Relaxed structures: Sn2HgBi2

In Sn2HgBi2, every Hg atom was replaced by Zn, Cd or Pb. Each began in the structure of Sn2HgBi2, and the atoms and the lattice relaxed within its symmetry.

Sn2HgBi2 (I4/mmm), unstable to distortion according to a learned potential, relaxed in PBEsol (our DFT code):
{"group": "I4/mmm", "cell": {"a": 4.852, "c": 14.178}, "sites": [["Bi", "4e", 0, 0, 0.3846], ["Hg", "2a", 0, 0, 0], ["Sn", "4d", 0, 0.5, 0.25]]}

Sn2HgBi2 (I4/mmm), unstable to distortion according to a learned potential, relaxed in optB86b-vdW (VASP):
{"group": "I4/mmm", "cell": {"a": 4.941, "c": 14.185}, "sites": [["Bi", "4e", 0, 0, 0.3837], ["Hg", "2a", 0, 0, 0], ["Sn", "4d", 0, 0.5, 0.25]]}

Sn2HgBi2 (I4/mmm), unstable to distortion according to a learned potential, relaxed in HSE06 (our DFT code):
{"group": "I4/mmm", "cell": {"a": 5.052, "c": 14.143}, "sites": [["Bi", "4e", 0, 0, 0.3753], ["Hg", "2a", 0, 0, 0], ["Sn", "4d", 0, 0.5, 0.25]]}

Sn2ZnBi2 (I4/mmm), unstable to distortion according to a learned potential, relaxed in PBEsol (our DFT code):
{"group": "I4/mmm", "cell": {"a": 4.059, "c": 17.218}, "sites": [["Bi", "4e", 0, 0, 0.4099], ["Sn", "4d", 0, 0.5, 0.25], ["Zn", "2a", 0, 0, 0]]}

Sn2ZnBi2 (I4/mmm), unstable to distortion according to a learned potential, relaxed in HSE06 (our DFT code):
{"group": "I4/mmm", "cell": {"a": 4.142, "c": 17.01}, "sites": [["Bi", "4e", 0, 0, 0.4079], ["Sn", "4d", 0, 0.5, 0.25], ["Zn", "2a", 0, 0, 0]]}

Sn2CdBi2 (I4/mmm), unstable to distortion according to a learned potential, relaxed in PBEsol (our DFT code):
{"group": "I4/mmm", "cell": {"a": 4.115, "c": 17.291}, "sites": [["Bi", "4e", 0, 0, 0.408], ["Cd", "2a", 0, 0, 0], ["Sn", "4d", 0, 0.5, 0.25]]}

Sn2CdBi2 (I4/mmm), unstable to distortion according to a learned potential, relaxed in HSE06 (our DFT code):
{"group": "I4/mmm", "cell": {"a": 4.19, "c": 17.134}, "sites": [["Bi", "4e", 0, 0, 0.4062], ["Cd", "2a", 0, 0, 0], ["Sn", "4d", 0, 0.5, 0.25]]}

Sn2PbBi2 (I4/mmm), unstable to distortion according to a learned potential, relaxed in PBEsol (our DFT code):
{"group": "I4/mmm", "cell": {"a": 4.293, "c": 16.693}, "sites": [["Bi", "4e", 0, 0, 0.4036], ["Pb", "2a", 0, 0, 0], ["Sn", "4d", 0, 0.5, 0.25]]}

Sn2PbBi2 (I4/mmm), unstable to distortion according to a learned potential, relaxed in optB86b-vdW (VASP):
{"group": "I4/mmm", "cell": {"a": 4.335, "c": 16.808}, "sites": [["Bi", "4e", 0, 0, 0.4037], ["Pb", "2a", 0, 0, 0], ["Sn", "4d", 0, 0.5, 0.25]]}

Sn2PbBi2 (I4/mmm), unstable to distortion according to a learned potential, relaxed in HSE06 (our DFT code):
{"group": "I4/mmm", "cell": {"a": 4.318, "c": 16.835}, "sites": [["Bi", "4e", 0, 0, 0.4037], ["Pb", "2a", 0, 0, 0], ["Sn", "4d", 0, 0.5, 0.25]]}

Sn2PbBi2 (I4/mmm), held on the lattice of Sn2HgBi2, relaxed in r2SCAN (our DFT code):
{"group": "I4/mmm", "cell": {"a": 5.064, "c": 14.14}, "sites": [["Bi", "4e", 0, 0, 0.3835], ["Pb", "2a", 0, 0, 0], ["Sn", "4d", 0, 0.5, 0.25]]}

Sn2PbBi2 (I4/mmm), held on the lattice of Sn2HgBi2, relaxed in PBEsol (our DFT code):
{"group": "I4/mmm", "cell": {"a": 4.852, "c": 14.178}, "sites": [["Bi", "4e", 0, 0, 0.39], ["Pb", "2a", 0, 0, 0], ["Sn", "4d", 0, 0.5, 0.25]]}

Sn2PbBi2 (I4/mmm), held on the lattice of Sn2HgBi2, relaxed in HSE06 (our DFT code):
{"group": "I4/mmm", "cell": {"a": 5.05, "c": 14.155}, "sites": [["Bi", "4e", 0, 0, 0.3845], ["Pb", "2a", 0, 0, 0], ["Sn", "4d", 0, 0.5, 0.25]]}
